Relaxed structures: Y4PdAu2Zn

A uniaxial stress strained Y4PdAu2Zn along [11-20]. Positive strain is tensile. Indices refer to the conventional cell of the ordered crystal (R-3m). The atoms and the rest of the lattice relaxed, so that the only stress is the imposed one.

Y4PdAu2Zn (R-3m), -2% uniaxial strain along [11-20], relaxed in r2SCAN:
{"group": "C2/m", "cell": {"a": 8.794, "b": 4.933, "c": 8.773, "beta": 109.58}, "sites": [["Au", "4i", 0.2408, 0, 0.7332], ["Pd", "2a", 0, 0, 0], ["Y", "4i", 0.1232, 0, 0.3668], ["Y", "4i", 0.1261, 0.5, 0.8813], ["Zn", "2d", 0, 0.5, 0.5]]}

Y4PdAu2Zn (R-3m), -2% uniaxial strain along [11-20], relaxed in PBEsol:
{"group": "C2/m", "cell": {"a": 8.704, "b": 4.882, "c": 8.69, "beta": 109.68}, "sites": [["Au", "4i", 0.2406, 0, 0.7325], ["Pd", "2a", 0, 0, 0], ["Y", "4i", 0.1231, 0, 0.3666], ["Y", "4i", 0.1262, 0.5, 0.8818], ["Zn", "2d", 0, 0.5, 0.5]]}

Y4PdAu2Zn (R-3m), -1% uniaxial strain along [11-20], relaxed in r2SCAN:
{"group": "C2/m", "cell": {"a": 8.755, "b": 4.984, "c": 8.743, "beta": 109.53}, "sites": [["Au", "4i", 0.2429, 0, 0.7338], ["Pd", "2a", 0, 0, 0], ["Y", "4i", 0.1227, 0, 0.3667], ["Y", "4i", 0.1266, 0.5, 0.8813], ["Zn", "2d", 0, 0.5, 0.5]]}

Y4PdAu2Zn (R-3m), -1% uniaxial strain along [11-20], relaxed in PBEsol:
{"group": "C2/m", "cell": {"a": 8.665, "b": 4.932, "c": 8.659, "beta": 109.57}, "sites": [["Au", "4i", 0.2426, 0, 0.7331], ["Pd", "2a", 0, 0, 0], ["Y", "4i", 0.1226, 0, 0.3665], ["Y", "4i", 0.1267, 0.5, 0.8818], ["Zn", "2d", 0, 0.5, 0.5]]}

Y4PdAu2Zn (R-3m), +1% uniaxial strain along [11-20], relaxed in r2SCAN:
{"group": "C2/m", "cell": {"a": 8.687, "b": 5.084, "c": 8.691, "beta": 109.45}, "sites": [["Au", "4i", 0.2464, 0, 0.7343], ["Pd", "2a", 0, 0, 0], ["Y", "4i", 0.1218, 0, 0.3664], ["Y", "4i", 0.1276, 0.5, 0.8814], ["Zn", "2d", 0, 0.5, 0.5]]}

Y4PdAu2Zn (R-3m), +1% uniaxial strain along [11-20], relaxed in PBEsol:
{"group": "C2/m", "cell": {"a": 8.595, "b": 5.032, "c": 8.603, "beta": 109.38}, "sites": [["Au", "4i", 0.2462, 0, 0.7337], ["Pd", "2a", 0, 0, 0], ["Y", "4i", 0.1217, 0, 0.3663], ["Y", "4i", 0.1278, 0.5, 0.8819], ["Zn", "2d", 0, 0.5, 0.5]]}

Y4PdAu2Zn (R-3m), +2% uniaxial strain along [11-20], relaxed in r2SCAN:
{"group": "C2/m", "cell": {"a": 8.658, "b": 5.135, "c": 8.668, "beta": 109.44}, "sites": [["Au", "4i", 0.2479, 0, 0.7343], ["Pd", "2a", 0, 0, 0], ["Y", "4i", 0.1213, 0, 0.3661], ["Y", "4i", 0.1282, 0.5, 0.8816], ["Zn", "2d", 0, 0.5, 0.5]]}

Y4PdAu2Zn (R-3m), +2% uniaxial strain along [11-20], relaxed in PBEsol:
{"group": "C2/m", "cell": {"a": 8.564, "b": 5.082, "c": 8.578, "beta": 109.31}, "sites": [["Au", "4i", 0.2477, 0, 0.7338], ["Pd", "2a", 0, 0, 0], ["Y", "4i", 0.1212, 0, 0.366], ["Y", "4i", 0.1283, 0.5, 0.882], ["Zn", "2d", 0, 0.5, 0.5]]}

Y4PdAu2Zn (R-3m), +2% uniaxial strain along [11-20], other dimensions held, relaxed in r2SCAN:
{"group": "C2/m", "cell": {"a": 8.719, "b": 5.135, "c": 8.716, "beta": 109.48}, "sites": [["Au", "4i", 0.2471, 0, 0.734], ["Pd", "2a", 0, 0, 0], ["Y", "4i", 0.1214, 0, 0.366], ["Y", "4i", 0.1279, 0.5, 0.8817], ["Zn", "2d", 0, 0.5, 0.5]]}

Y4PdAu2Zn (R-3m), +2% uniaxial strain along [11-20], other dimensions held, relaxed in PBEsol:
{"group": "C2/m", "cell": {"a": 8.629, "b": 5.082, "c": 8.63, "beta": 109.47}, "sites": [["Au", "4i", 0.247, 0, 0.7336], ["Pd", "2a", 0, 0, 0], ["Y", "4i", 0.1214, 0, 0.3659], ["Y", "4i", 0.1281, 0.5, 0.8821], ["Zn", "2d", 0, 0.5, 0.5]]}
